Relaxed structures: U2Cu4As5

In U2Cu4As5, every As atom was replaced by P, Sb or Bi. Each began in the structure of U2Cu4As5, and the atoms and the lattice relaxed within its symmetry.

U2Cu4As5 (I4/mmm), spin-polarized, relaxed in PBEsol+D3(BJ) (our DFT code):
{"group": "I4/mmm", "cell": {"a": 3.893, "c": 23.367}, "sites": [["As", "2a", 0, 0, 0], ["As", "4d", 0, 0.5, 0.25], ["As", "4e", 0, 0, 0.3748], ["Cu", "8g", 0, 0.5, 0.058], ["U", "4e", 0, 0, 0.157]]}

U2Cu4P5 (I4/mmm), spin-polarized, relaxed in PBEsol+D3(BJ) (our DFT code):
{"group": "I4/mmm", "cell": {"a": 3.718, "c": 22.952}, "sites": [["Cu", "8g", 0, 0.5, 0.0574], ["P", "2a", 0, 0, 0], ["P", "4d", 0, 0.5, 0.25], ["P", "4e", 0, 0, 0.3758], ["U", "4e", 0, 0, 0.1602]]}

U2Cu4P5 (I4/mmm), spin-polarized, relaxed in r2SCAN (VASP) (doubtful):
{"group": "I4/mmm", "cell": {"a": 3.793, "c": 24.236}, "sites": [["Cu", "8g", 0, 0.5, 0.0558], ["P", "2a", 0, 0, 0], ["P", "4d", 0, 0.5, 0.25], ["P", "4e", 0, 0, 0.3815], ["U", "4e", 0, 0, 0.1604]]}

U2Cu4Sb5 (I4/mmm), spin-polarized, relaxed in PBEsol+D3(BJ) (our DFT code):
{"group": "I4/mmm", "cell": {"a": 4.242, "c": 23.624}, "sites": [["Cu", "8g", 0, 0.5, 0.0587], ["Sb", "2a", 0, 0, 0], ["Sb", "4d", 0, 0.5, 0.25], ["Sb", "4e", 0, 0, 0.3745], ["U", "4e", 0, 0, 0.1507]]}

U2Cu4Sb5 (I4/mmm), spin-polarized, relaxed in r2SCAN (VASP):
{"group": "I4/mmm", "cell": {"a": 4.339, "c": 25.135}, "sites": [["Cu", "8g", 0, 0.5, 0.0563], ["Sb", "2a", 0, 0, 0], ["Sb", "4d", 0, 0.5, 0.25], ["Sb", "4e", 0, 0, 0.3814], ["U", "4e", 0, 0, 0.1519]]}

U2Cu4Bi5 (I4/mmm), spin-polarized, not the ground state, unstable to distortion according to a learned potential, relaxed in PBEsol+D3(BJ) (our DFT code):
{"group": "I4/mmm", "cell": {"a": 4.427, "c": 23.709}, "sites": [["Bi", "2a", 0, 0, 0], ["Bi", "4d", 0, 0.5, 0.25], ["Bi", "4e", 0, 0, 0.3728], ["Cu", "8g", 0, 0.5, 0.0599], ["U", "4e", 0, 0, 0.1465]]}

U2Cu4Bi5 (I4/mmm), spin-polarized, not the ground state, unstable to distortion according to a learned potential, relaxed in r2SCAN (VASP):
{"group": "I4/mmm", "cell": {"a": 4.533, "c": 25.171}, "sites": [["Bi", "2a", 0, 0, 0], ["Bi", "4d", 0, 0.5, 0.25], ["Bi", "4e", 0, 0, 0.3793], ["Cu", "8g", 0, 0.5, 0.0574], ["U", "4e", 0, 0, 0.1477]]}
